Nb4Mn3Fe (Pmmm)

The starting structure is a calculated one from the Alexandria database (agm006000066).

Method
The geometry is from PBEsol (VASP, 500 eV cutoff) under symmetry constraints. Single-point runs followed with r2SCAN (VASP). Values from the machine-learned potential PET-OMat-S follow a separate relaxation.

Computing times, on virtual CPUs of a shared Intel Xeon server
Method | k-points | One run
PBEsol (VASP) | 12×8×4 | not given
r2SCAN (VASP) | 12×8×4 | not given
TM (VASP) | 12×8×4 | not given
PET-OMat-S | n/a | under 1 s on 1 CPU
PBEsol+DMFT (w2dynamics) | 12×8×4 | 17 min on 16 CPUs
One run is the wall time to compute the 8-atom cell from scratch, at fixed geometry with those k-points, plus any analysis of its bands, orbitals and charges, which differs between methods. DMFT's k-points and times are for primitive cells, which can have fewer atoms, and one run covers its bands and all the iterations of its loop.

The formation energy's elemental references include antiferromagnetic fcc Mn. The density of states is a broadened average over interpolated bands, and can be 20% or more from the value at the Fermi level itself. The spins were started parallel, and another order may lie lower.

Structure
{"space_group": "Pmmm (No. 47)", "abc_angstrom": [3.032, 4.278, 8.532], "angles": [90, 90, 90], "sites": [["Mn", "1f", 0.5, 0.5, 0], ["Mn", "2s", 0.5, 0, 0.2513], ["Fe", "1h", 0.5, 0.5, 0.5], ["Nb", "1a", 0, 0, 0], ["Nb", "1c", 0, 0, 0.5], ["Nb", "2r", 0, 0.5, 0.249]]}

Properties
Property | PBEsol | PET-OMat-S | r2SCAN
Formation energy (eV/atom) | −0.133 | −0.107 | n/a
Spin moment per atom (μB) | 0.08 | n/a | 0.15
Volume per atom (Å³) | 13.83 | 14.49 | n/a
Bulk modulus (GPa) | n/a | 193 | n/a
Density of states at E_F (states/eV per atom) | 0.64 | n/a | 0.53

It has no band gap in PBEsol, and the states at the Fermi level are mainly Mn d, Fe d and Nb d. Dynamical mean-field theory (PBEsol+DMFT in w2dynamics; U = 6.6 eV and J = 0.82 eV on Fe d; U = 6 eV and J = 0.76 eV on Mn d; U = 3 eV and J = 0.48 eV on Nb d) describes the paramagnet at 600 K. Such results depend on U and J. The paramagnet is a Fermi liquid. It has a mass enhancement of 1.6 and unscreened d moments of up to 0.8 μB.

Stability
At 0 K, PET-OMat-S finds no imaginary vibration in a supercell of 64 atoms.